Relaxed structures: Cu2PSe4

In Cu2PSe4, one Se atom in 20 was replaced by S, Te or I. All runs used one cell of 35 atoms, in which the atoms and the lattice relaxed.

Cu2PSe4 (I-42m), relaxed in PBEsol:
{"group": "I-42m", "cell": {"a": 5.54, "c": 9.838}, "sites": [["Cu", "4d", 0, 0.5, 0.25], ["P", "2a", 0, 0, 0], ["Se", "8i", 0.2467, 0.2467, 0.8826]]}

S substituting for Se in Cu2PSe4 (I-42m), 1 in 20, relaxed in r2SCAN:
35
Lattice="0.011 -0.0104 -9.7802 2.8126 8.484 4.8957 8.4904 -2.8417 -4.9022" pbc="T T T"
Cu 8.495 -0.034 -12.219
Se 4.332 -1.375 -10.923
Se 7.032 1.316 -10.92
P 5.691 -0.04 -9.735
S 6.912 -1.266 -8.606
Se 4.312 1.333 -8.618
Se 7.022 4.288 -8.607
Cu 8.416 -0.062 -7.414
Cu 2.824 -0.011 -7.341
Cu 5.656 2.816 -7.335
Cu 8.497 5.641 -7.319
Se 7.14 1.457 -6.073
Se 4.175 4.167 -6.054
Se 9.851 4.158 -6.051
Se 1.475 1.449 -6.037
P 8.483 -2.84 -4.922
P 2.83 2.809 -4.884
P 8.49 2.803 -4.9
Se 7.137 -1.49 -3.735
Se 9.838 1.447 -3.73
Se 4.196 1.465 -3.717
Se 1.474 4.152 -3.716
Se 7.15 4.159 -3.726
Se 4.168 7.119 -3.738
Cu 8.516 5.713 -2.522
Cu 2.848 -0.005 -2.427
Cu 5.678 2.809 -2.43
Cu 2.821 5.642 -2.444
Se 1.324 1.359 -1.198
Se 4.314 4.298 -1.169
Se 9.937 4.316 -1.207
Se 7.007 6.998 -1.18
P 5.663 5.651 0.001
Se 4.312 7.003 1.174
Cu 2.813 5.659 2.444

S substituting for Se in Cu2PSe4 (I-42m), 1 in 20, relaxed in PBEsol:
35
Lattice="0.013 -0.0124 -9.815 2.7469 8.2917 4.9145 8.2986 -2.7787 -4.9222" pbc="T T T"
Cu 8.305 -0.038 -12.265
Se 4.19 -1.392 -10.944
Se 6.923 1.329 -10.941
P 5.56 -0.037 -9.773
S 6.792 -1.274 -8.651
Se 4.166 1.352 -8.675
Se 6.91 4.141 -8.658
Cu 8.222 -0.063 -7.437
Cu 2.762 -0.009 -7.369
Cu 5.526 2.751 -7.36
Cu 8.304 5.51 -7.346
Se 6.931 1.377 -6.072
Se 4.129 4.117 -6.05
Se 9.676 4.105 -6.055
Se 1.398 1.367 -6.038
P 2.767 2.741 -4.9
P 8.301 2.737 -4.919
Se 6.931 -1.412 -3.77
Se 9.663 1.365 -3.765
Se 6.946 4.107 -3.758
Se 4.122 6.909 -3.772
Se 4.148 1.381 -3.749
Se 1.395 4.098 -3.748
Cu 2.757 5.513 -2.455
Cu 8.325 5.585 -2.527
Cu 2.781 -0.008 -2.438
Cu 5.553 2.743 -2.442
Se 1.337 1.372 -1.186
Se 4.172 4.153 -1.158
Se 9.666 4.171 -1.195
Se 6.892 6.883 -1.166
P 5.535 5.52 -0.001
P 11.038 5.514 -0.027
Se 4.168 6.886 1.156
Cu 2.75 5.53 2.455

Te substituting for Se in Cu2PSe4 (I-42m), 1 in 20, relaxed in r2SCAN:
35
Lattice="-0.0261 0.0251 -9.8735 2.8573 8.5096 4.9229 8.5036 -2.8228 -4.9079" pbc="T T T"
Cu 8.488 0.059 -12.347
Se 4.276 -1.314 -11.084
Se 6.976 1.408 -11.088
P 5.616 0.058 -9.935
P -0.013 0.021 -9.839
Te 7.149 -1.462 -8.674
Se 4.307 1.376 -8.677
Se 6.993 4.349 -8.709
Cu 2.829 0.018 -7.391
Cu 5.668 2.858 -7.403
Cu 8.481 5.695 -7.432
Cu 8.602 0.07 -7.29
Se 1.472 1.537 -6.145
Se 7.152 1.521 -6.092
Se 4.179 4.207 -6.124
Se 9.832 4.229 -6.116
P 2.826 2.871 -4.94
P 8.499 2.874 -4.912
Se 4.159 1.509 -3.772
Se 1.475 4.234 -3.767
Se 7.156 -1.473 -3.733
Se 9.857 1.529 -3.745
Se 7.135 4.222 -3.75
Se 4.191 7.183 -3.742
Cu 2.816 0.008 -2.489
Cu 5.637 2.865 -2.485
Cu 2.839 5.7 -2.462
Cu 8.478 5.596 -2.366
Se 4.303 4.333 -1.173
Se 7.021 7.038 -1.163
Se 1.388 1.337 -1.137
Se 10.036 4.308 -1.121
P 5.666 5.675 -0.005
Se 4.32 7.025 1.173
Cu 2.857 5.665 2.469

Te substituting for Se in Cu2PSe4 (I-42m), 1 in 20, relaxed in PBEsol:
35
Lattice="-0.0303 0.0287 -9.8957 2.7959 8.3158 4.9318 8.3094 -2.7564 -4.9136" pbc="T T T"
Cu 8.287 0.066 -12.369
Se 4.129 -1.328 -11.084
Se 6.855 1.427 -11.086
P 5.494 0.048 -9.951
P -0.019 0.027 -9.862
Te 7.049 -1.491 -8.718
Se 4.17 1.38 -8.705
Se 6.876 4.213 -8.747
Cu 2.76 0.014 -7.402
Cu 5.541 2.796 -7.421
Cu 8.289 5.57 -7.446
Cu 8.413 0.071 -7.308
Se 6.945 1.444 -6.092
Se 1.386 1.464 -6.142
Se 4.122 4.159 -6.128
Se 9.651 4.185 -6.107
P 2.759 2.814 -4.951
P 8.3 2.812 -4.92
Se 6.945 -1.389 -3.759
Se 4.11 1.438 -3.801
Se 9.675 1.455 -3.77
Se 1.39 4.192 -3.797
Se 6.918 4.178 -3.781
Se 4.134 6.978 -3.768
Cu 2.76 0.014 -2.49
Cu 5.506 2.803 -2.485
Cu 2.775 5.568 -2.466
Cu 8.279 5.466 -2.378
Se 1.409 1.355 -1.113
Se 4.158 4.192 -1.147
Se 9.762 4.168 -1.1
Se 6.911 6.927 -1.146
P 5.538 5.552 -0.003
Se 4.179 6.921 1.161
Cu 2.793 5.54 2.469

I substituting for Se in Cu2PSe4 (I-42m), 1 in 20, relaxed in r2SCAN:
35
Lattice="-0.0261 0.0283 -9.8499 2.8876 8.5588 4.9087 8.5469 -2.8223 -4.8953" pbc="T T T"
Cu 8.541 0.064 -12.324
Se 4.296 -1.287 -11.085
Se 7.015 1.441 -11.084
P 5.559 0.174 -10.013
Se 4.326 1.403 -8.665
Se 7.031 4.404 -8.673
I 7.137 -1.412 -8.621
Cu 2.854 -0.001 -7.378
Cu 5.724 2.885 -7.385
Cu 8.55 5.743 -7.416
Cu 8.729 0.127 -7.201
Se 1.517 1.558 -6.156
Se 7.195 1.534 -6.062
Se 4.215 4.231 -6.119
Se 9.872 4.23 -6.126
P 2.856 2.89 -4.946
P 8.541 2.898 -4.909
P 2.89 8.57 -4.911
Se 4.18 1.533 -3.765
Se 1.517 4.241 -3.761
Se 7.215 -1.489 -3.711
Se 9.902 1.562 -3.726
Se 7.189 4.259 -3.75
Se 4.233 7.22 -3.73
Cu 2.809 0.024 -2.52
Cu 5.672 2.911 -2.51
Cu 2.873 5.727 -2.469
Cu 8.496 5.558 -2.276
Se 4.35 4.373 -1.175
Se 1.422 1.342 -1.097
Se 10.109 4.319 -1.079
Se 7.067 7.074 -1.141
P 5.699 5.722 0.003
Se 4.339 7.069 1.165
Cu 2.883 5.69 2.455

I substituting for Se in Cu2PSe4 (I-42m), 1 in 20, relaxed in PBEsol:
35
Lattice="-0.0231 0.0242 -9.8497 2.8232 8.3785 4.9109 8.3657 -2.7656 -4.8983" pbc="T T T"
Cu 8.359 0.054 -12.319
Se 4.167 -1.31 -11.064
Se 6.915 1.447 -11.066
P 5.447 0.164 -10.003
Se 4.189 1.417 -8.681
Se 6.925 4.265 -8.688
I 7.046 -1.445 -8.647
Cu 2.806 -0.007 -7.383
Cu 5.602 2.816 -7.386
Cu 8.368 5.62 -7.409
Cu 8.522 0.115 -7.229
Se 1.453 1.48 -6.144
Se 4.169 4.183 -6.104
Se 9.702 4.171 -6.113
Se 6.991 1.448 -6.045
P 2.797 2.829 -4.943
P 8.353 2.829 -4.911
P 2.829 8.387 -4.913
Se 4.135 1.456 -3.78
Se 1.436 4.195 -3.783
Se 6.99 4.208 -3.766
Se 7.019 -1.418 -3.734
Se 9.732 1.482 -3.745
Se 4.187 7.02 -3.748
Cu 2.751 0.028 -2.503
Cu 5.55 2.846 -2.497
Cu 2.812 5.599 -2.473
Cu 8.319 5.458 -2.304
Se 4.209 4.236 -1.151
Se 1.435 1.366 -1.076
Se 9.846 4.185 -1.062
Se 6.964 6.969 -1.118
P 5.576 5.601 0.005
Se 4.203 6.965 1.156
Cu 2.815 5.575 2.459
